K2MnO3 (Cmcm)

The starting structure is that of K2TiO3 (Cmcm), with Ti replaced by Mn.

VASP relaxed the atoms and the lattice in PBE+U, with PBE PAW potentials (O, K_sv, Mn_pv), a 520 eV cutoff, Gaussian smearing of 0.05 eV, U = 3.9 eV on Mn d and 4×3×2 k-points along the computed cell's own vectors. r2SCAN was run once at that geometry, with no U, from the same starting spins. The spins are collinear and spin–orbit coupling is left out, so no moment has an orbital part. An atom's moment is the part within a sphere round it, so the atoms' moments needn't add up to the cell's. In a test, such moments on V to Ni lay typically 0.2 to 0.4 μB from measured ordered moments. In a test, a search of spin orders like the one below ended with antiparallel spins for three in four known antiferromagnets, and with parallel ones for seven in eight ferromagnets.

Computing times, on virtual CPUs of a shared server
Method | k-points | Work | Runs | Total CPU time
PBE+U (VASP) | 4×3×2 | 1 cell of 24 atoms, relaxed | 8 | 2.8 h
r2SCAN (VASP) | 4×3×2 | 1 cell of 24 atoms, fixed geometry | 1 | 43 min
A total includes any relaxation, mostly from another method's geometry, and further runs for band edges, spin states, other properties or references, whose cells and meshes can differ.

The PBE+U formation energy is against the pure elements, each relaxed by the same method but with no U on Mn. It includes the fitted corrections of Wang et al. (2021) that the Materials Project uses: −0.687 eV for each O and −1.668 eV for each Mn. In a test on known compounds, such values lay typically 0.05 eV per atom from measured enthalpies, and over 0.18 in one case of ten. It doesn't show whether the crystal is stable against other compounds.

The crystal is orthorhombic (Cmcm). Its 24-atom cell in POSCAR format:
K2MnO3
1.0
0 0 5.4793
0 -6.9435 0
10.0753 0 0
O K Mn
12 8 4
Direct
0.25 0.1762 0.5
0.75 0.8238 0.5
0.5 0 0.1254
0 0 0.8746
0 0 0.1254
0.5 0 0.8746
0.25 0.6762 0
0.75 0.3238 0
0.5 0.5 0.6254
0 0.5 0.3746
0 0.5 0.6254
0.5 0.5 0.3746
0.75 0.1447 0.337
0.75 0.1447 0.663
0.25 0.8553 0.663
0.25 0.8553 0.337
0.75 0.6447 0.837
0.75 0.6447 0.163
0.25 0.3553 0.163
0.25 0.3553 0.837
0.25 0.4331 0.5
0.75 0.5669 0.5
0.25 0.9331 0
0.75 0.0669 0

Spin moments in μB, in the same order of atoms:
PBE+U: −0.02 0.02 0.00 0.00 0.00 0.00 0.02 −0.02 0.00 0.00 0.00 0.00 0.00 0.00 0.00 0.00 0.00 0.00 0.00 0.00 2.98 −2.98 −2.98 2.98
r2SCAN: 0.06 −0.06 0.00 0.00 0.00 0.00 −0.06 0.06 0.00 0.00 0.00 0.00 0.00 0.00 0.00 0.00 0.00 0.00 0.00 0.00 2.72 −2.72 −2.72 2.72

Net spin moment of the 24-atom cell: PBE+U gives 0.00 μB, r2SCAN gives 0.00 μB
Formation energy: PBE+U gives −1.828 eV/atom
Volume: PBE+U gives 15.97 Å³ per atom

In PBE+U the state given has antiparallel spins that cancel, and a gap at the computed k-points. Its spins started with sizes of 5 μB on Mn. The cell was doubled to hold this order. The crystal was first relaxed from a start with parallel spins, and two other patterns of signs were then tried at that geometry. The lower lay 2 meV per atom of Mn below the first state, so it was relaxed in its turn and is the one given. The first had parallel spins, with a net moment of 12.00 μB for this cell. So small a difference leaves the true order open. The relaxation kept the symmetry of the atoms and their starting spins. Any distortions of under 0.02 Å were then averaged out.